Computed properties of ZrTaW2Nb2C6 (C2)

This crystal was built from ZrTa3Nb2C6 (C2; itself made from TaC by substitution) by replacing 66.7% of the Ta by W in an ordered pattern.

We optimised the atoms and lattice with plane-wave r2SCAN in VASP, keeping the symmetry. For comparison we relaxed it with PBEsol (VASP) and the machine-learned potential PET-MAD-S 1.6.

Computing times, on virtual CPUs of a shared Intel Xeon server
Method | k-points | One run
r2SCAN (VASP) | 7×7×6 | 3.4 min on 6 CPUs
PBEsol (VASP) | 7×7×6 | 3.4 min on 4 CPUs
SCAN (VASP) | 7×7×6 | 6.6 min on 4 CPUs
PET-MAD-S 1.6 | n/a | under 1 s on 1 CPU
One run is the wall time to compute the 12-atom cell from scratch, at fixed geometry with those k-points, plus any analysis of its bands, orbitals and charges, which differs between methods.

The formation energy's elemental references include diamond-cubic C. The density of states is a broadened average over interpolated bands, and can be 20% or more from the value at the Fermi level itself.

Monoclinic, C2 (No. 5), with a = 5.453 Å, b = 9.549 Å, c = 5.476 Å, β = 109.2°
C 4c (0.240, 0.839, 0.252), 4c (0.259, 0.499, 0.258), 4c (0.254, 0.163, 0.254)
Zr 2a (0, 0.338, 0)
Nb 2a (0, 0.673, 0), 2b (0, 0.161, 1/2)
W 2a (0, 0.018, 0), 2b (0, 0.814, 1/2)
Ta 2b (0, 0.495, 1/2)

Method | Formation energy (eV/atom) | Volume per atom (Å³) | Bulk modulus (GPa) | Density of states within 0.4 eV of E_F (states/eV per atom)
r2SCAN | −0.477 | 11.22 | n/a | 0.35
PBEsol | −0.444 | 10.95 | n/a | 0.39
PET-MAD-S 1.6 | −0.477 | 11.21 | 289 | n/a

It has no band gap in r2SCAN, and the states at the Fermi level are mainly Nb d and W d.

At 0 K, PET-MAD-S 1.6 finds no imaginary vibration at the zone centre.